Relaxed structures: Fe3CoSi4

Biaxial strain was applied to Fe3CoSi4 in the (0001) plane. Positive strain is tensile. Indices refer to the conventional cell of the ordered crystal (R3). On the cubic axes of the simpler crystal in which Fe and Co aren't told apart, (0001) is of the type {111}. The atoms and the rest of the lattice relaxed, so that the only stress is the imposed one.

Fe3CoSi4 (R3), spin-polarized, relaxed in r2SCAN (VASP) (doubtful):
{"group": "R3", "cell": {"a": 6.253, "c": 7.658}, "sites": [["Co", "3a", 0, 0, 0.5214], ["Fe", "9b", 0.0189, 0.7604, 0.0003], ["Si", "3a", 0, 0, 0.2266], ["Si", "9b", 0.1031, 0.3931, 0.4311]]}

Fe3CoSi4 (R3), +1.2% biaxial strain in the (0001) plane, spin-polarized, relaxed in PBEsol (our DFT code):
{"group": "R3", "cell": {"a": 6.296, "c": 7.594}, "sites": [["Co", "3a", 0, 0, 0.5199], ["Fe", "9b", 0.0179, 0.7581, 0.0005], ["Si", "3a", 0, 0, 0.2222], ["Si", "9b", 0.1034, 0.3934, 0.4329]]}

Fe3CoSi4 (R3), +1.2% biaxial strain in the (0001) plane, spin-polarized, relaxed in r2SCAN (VASP) (doubtful):
{"group": "R3", "cell": {"a": 6.328, "c": 7.605}, "sites": [["Co", "3a", 0, 0, 0.5213], ["Fe", "9b", 0.0178, 0.7594, 0.0009], ["Si", "3a", 0, 0, 0.2261], ["Si", "9b", 0.1026, 0.3923, 0.4307]]}

Fe3CoSi4 (R3), +2.4% biaxial strain in the (0001) plane, spin-polarized, relaxed in PBEsol (our DFT code):
{"group": "R3", "cell": {"a": 6.371, "c": 7.542}, "sites": [["Co", "3a", 0, 0, 0.5203], ["Fe", "9b", 0.0174, 0.7576, 0.0009], ["Si", "3a", 0, 0, 0.2225], ["Si", "9b", 0.1028, 0.3926, 0.4322]]}

Fe3CoSi4 (R3), +2.4% biaxial strain in the (0001) plane, spin-polarized, relaxed in r2SCAN (VASP) (doubtful):
{"group": "R3", "cell": {"a": 6.403, "c": 7.556}, "sites": [["Co", "3a", 0, 0, 0.5214], ["Fe", "9b", 0.0167, 0.7584, 0.0014], ["Si", "3a", 0, 0, 0.2256], ["Si", "9b", 0.1022, 0.3915, 0.4303]]}

Fe3CoSi4 (R3), +3.6% biaxial strain in the (0001) plane, spin-polarized, relaxed in PBEsol (our DFT code):
{"group": "R3", "cell": {"a": 6.446, "c": 7.493}, "sites": [["Co", "3a", 0, 0, 0.5205], ["Fe", "9b", 0.0165, 0.7567, 0.0014], ["Si", "3a", 0, 0, 0.2221], ["Si", "9b", 0.1024, 0.392, 0.4318]]}

Fe3CoSi4 (R3), +3.6% biaxial strain in the (0001) plane, spin-polarized, relaxed in r2SCAN (VASP) (doubtful):
{"group": "R3", "cell": {"a": 6.478, "c": 7.511}, "sites": [["Co", "3a", 0, 0, 0.5216], ["Fe", "9b", 0.0155, 0.7575, 0.0019], ["Si", "3a", 0, 0, 0.2254], ["Si", "9b", 0.1018, 0.3906, 0.4298]]}

Fe3CoSi4 (R3), +3.6% biaxial strain in the (0001) plane, other dimensions held, spin-polarized, relaxed in PBEsol (our DFT code):
{"group": "R3", "cell": {"a": 6.446, "c": 7.647}, "sites": [["Co", "3a", 0, 0, 0.5185], ["Fe", "9b", 0.015, 0.7568, 0.0016], ["Si", "3a", 0, 0, 0.2225], ["Si", "9b", 0.1033, 0.3922, 0.4321]]}

Fe3CoSi4 (R3), +3.6% biaxial strain in the (0001) plane, other dimensions held, spin-polarized, relaxed in r2SCAN (VASP) (doubtful):
{"group": "R3", "cell": {"a": 6.478, "c": 7.658}, "sites": [["Co", "3a", 0, 0, 0.5198], ["Fe", "9b", 0.014, 0.7576, 0.0021], ["Si", "3a", 0, 0, 0.2262], ["Si", "9b", 0.1027, 0.3907, 0.4299]]}
